Relaxed structures: InP

In InP, one In atom in 16 was replaced by Sc, Zr or Ta. All runs used one cell of 32 atoms, in which the atoms and the lattice relaxed.

Sc substituting for In in InP (Fm-3m), 1 in 16, relaxed in r2SCAN (VASP):
{"group": "Im-3m", "cell": {"a": 10.979}, "sites": [["In", "6b", 0, 0, 0.5], ["In", "24h", 0, 0.25, 0.25], ["P", "8c", 0.25, 0.25, 0.25], ["P", "12d", 0, 0.25, 0.5], ["P", "12e", 0, 0, 0.2484], ["Sc", "2a", 0, 0, 0]]}

Sc substituting for In in InP (Fm-3m), 1 in 16, relaxed in PBEsol (VASP):
{"group": "Im-3m", "cell": {"a": 10.904}, "sites": [["In", "6b", 0, 0, 0.5], ["In", "24h", 0, 0.25, 0.25], ["P", "8c", 0.25, 0.25, 0.25], ["P", "12d", 0, 0.25, 0.5], ["P", "12e", 0, 0, 0.248], ["Sc", "2a", 0, 0, 0]]}

Zr substituting for In in InP (Fm-3m), 1 in 16, relaxed in r2SCAN (VASP):
{"group": "Im-3m", "cell": {"a": 10.988}, "sites": [["In", "6b", 0, 0, 0.5], ["In", "24h", 0, 0.2505, 0.2505], ["P", "8c", 0.25, 0.25, 0.25], ["P", "12d", 0, 0.25, 0.5], ["P", "12e", 0, 0, 0.2457], ["Zr", "2a", 0, 0, 0]]}

Zr substituting for In in InP (Fm-3m), 1 in 16, relaxed in PBEsol (VASP):
{"group": "Im-3m", "cell": {"a": 10.914}, "sites": [["In", "6b", 0, 0, 0.5], ["In", "24h", 0, 0.2505, 0.2505], ["P", "8c", 0.25, 0.25, 0.25], ["P", "12d", 0, 0.25, 0.5], ["P", "12e", 0, 0, 0.2456], ["Zr", "2a", 0, 0, 0]]}

Ta substituting for In in InP (Fm-3m), 1 in 16, relaxed in r2SCAN (VASP):
32
Lattice="-5.4911 -5.4966 5.4966 -5.4906 5.4963 -5.4963 5.4908 -5.483 -5.4833" pbc="T T T"
P -0.007 -0.008 -8.416
In -2.739 -0.013 -8.209
In -0.006 0.002 -5.587
P -5.5 -2.846 -5.457
In -2.722 -2.763 -5.474
P -0.006 -2.75 -5.51
In 2.709 -2.762 -5.474
P -2.751 0.019 -5.507
In -2.764 2.72 -5.475
P -5.498 2.928 -5.479
P -0.006 -5.48 -2.757
P -2.753 -2.71 -2.78
In -5.498 2.759 -2.764
In -2.764 -5.509 -2.711
In -5.498 -2.759 -2.709
In -0.007 -2.779 -2.729
In -8.213 -0.014 -2.725
P -5.496 0.022 -2.737
In -2.782 -0.014 -2.725
P -2.691 2.685 -2.689
P -0.009 -0.031 -2.642
P -2.751 -5.477 -0.01
In -0.006 -5.397 0.007
In -2.74 -2.775 0.022
P -5.497 -2.73 -0.008
In -5.488 -0.002 -0.002
P -8.452 -0.068 0.064
P -2.536 -0.068 0.064
P -2.753 -8.204 2.719
In -5.498 -2.737 2.733
P -2.814 -2.814 2.81
Ta -5.488 -5.295 5.291
